Orthorhombic SnSiO4 from first principles

This crystal was built from GeO2 (Pbcn) by replacing Ge by Sn, then replacing 50% of the Sn by Si in an ordered pattern.

Structure relaxed by PBEsol in the program VASP. Also run on that structure: the hybrid PBE0@PBE (GPAW). Relaxed separately: the machine-learned potential SevenNet-0+D3(BJ).

Computing times, on virtual CPUs of a shared server
Method | k-points | One run
PBEsol (VASP) | 5×4×5 | not given
r2SCAN (VASP) | 5×4×5 | not given
PBE0@PBE (GPAW) | 3×3×3 | 4.4 min on 2 CPUs
SevenNet-0+D3(BJ) | n/a | under 1 s on 1 CPU
One run is the wall time to compute the 12-atom cell from scratch, at fixed geometry with those k-points, plus any analysis of its bands, orbitals and charges, which differs between methods.

A machine-learned potential finds that this structure, once disturbed, distorts and gains at least 10 meV per atom. In PBEsol, the valence edge lies off the points of symmetry and was only roughly located, which at times puts the hole mass 10% or more off.

The crystal is orthorhombic (Pnc2). Its primitive cell in POSCAR format:
SnSiO4
1.0
4.4703 0 0
0 5.4016 0
0 0 4.8719
O Si Sn
8 2 2
Direct
0.8013 0.1173 0.049
0.2495 0.3877 0.8999
0.7505 0.3877 0.6001
0.1987 0.1173 0.451
0.7495 0.8877 0.6001
0.3013 0.6173 0.451
0.6987 0.6173 0.049
0.2505 0.8877 0.8999
0.5 0.6671 0.75
0 0.1671 0.75
0 0.8229 0.25
0.5 0.3229 0.25

Si has 6 O at 1.73 to 2.02 Å; Sn has 6 O at 2.00 to 2.07 Å.

Property | Method and value
Band gap (eV) | PBEsol gives 2.39, PBE0@PBE gives 5.03
Formation energy (eV/atom) | PBEsol gives −2.167, SevenNet-0+D3(BJ) gives −2.140
Volume per atom (Å³) | PBEsol gives 9.80, SevenNet-0+D3(BJ) gives 10.29
Harmonic-mean electron mass (m_e) | PBEsol gives 0.270
Harmonic-mean hole mass (m_e) | PBEsol gives 1.91

In PBEsol the gap is indirect; the valence edge is mainly O p; the conduction edge is mainly Sn s and O s.

At 0 K, SevenNet-0+D3(BJ) finds it unstable against strain.